Cubic Cs3KCl4 from first principles

This crystal was built from CsCl (Pm-3m) by replacing 25% of the Cs by K in an ordered pattern.

How was it computed?
Structure relaxed by LDA in the program Quantum ESPRESSO. Also run on that structure: the hybrid HSE06@PBE (GPAW). Relaxed separately: r2SCAN (VASP) and PBE (VASP).

Computing times, on virtual CPUs of a shared server
Method | k-points | One run
LDA (Quantum ESPRESSO) | 4×4×4 | 2.4 min on 1 CPU
PBE (VASP) | 4×4×4 | not given
r2SCAN (VASP) | 4×4×4 | not given
HSE06@PBE (GPAW) | 3×3×3 | not given
One run is the wall time to compute the 8-atom cell from scratch, at fixed geometry with those k-points, plus any analysis of its bands, orbitals and charges, which differs between methods.

A machine-learned potential finds that this structure, once disturbed, distorts and gains at least 17 meV per atom.

Where are the atoms?
data_Cs3KCl4
_symmetry_space_group_name_H-M 'Im-3m'
_symmetry_Int_Tables_number 229
_cell_length_a 7.818
_cell_length_b 7.818
_cell_length_c 7.818
_cell_angle_alpha 90
_cell_angle_beta 90
_cell_angle_gamma 90
loop_
_atom_site_label
_atom_site_fract_x
_atom_site_fract_y
_atom_site_fract_z
Cl1 0.25 0.25 0.25
K1 0 0 0
Cs1 0 0 0.5

What does the calculation predict?
Band gap (eV): LDA gives 4.67, HSE06@PBE gives 6.31, r2SCAN gives 5.47, PBE gives 4.66
Formation energy (eV/atom): LDA gives −2.140, r2SCAN gives −2.194, PBE gives −1.919
Volume per atom (Å³): LDA gives 29.86, r2SCAN gives 33.79, PBE gives 35.37
Bulk modulus (GPa): LDA gives 26, PBE gives 15
Harmonic-mean electron mass (m_e): LDA gives 0.443, r2SCAN gives 0.456
Harmonic-mean hole mass (m_e): LDA gives 1.04
Mean electronic permittivity: LDA gives 3.08, PBE gives 2.69
Shear modulus (GPa): LDA gives 14, PBE gives 8

In LDA the gap is direct in this ordered cell; the valence edge is mainly Cl p.

What is known of its stability?
At 0 K, LDA finds a vibration that is very soft or unstable.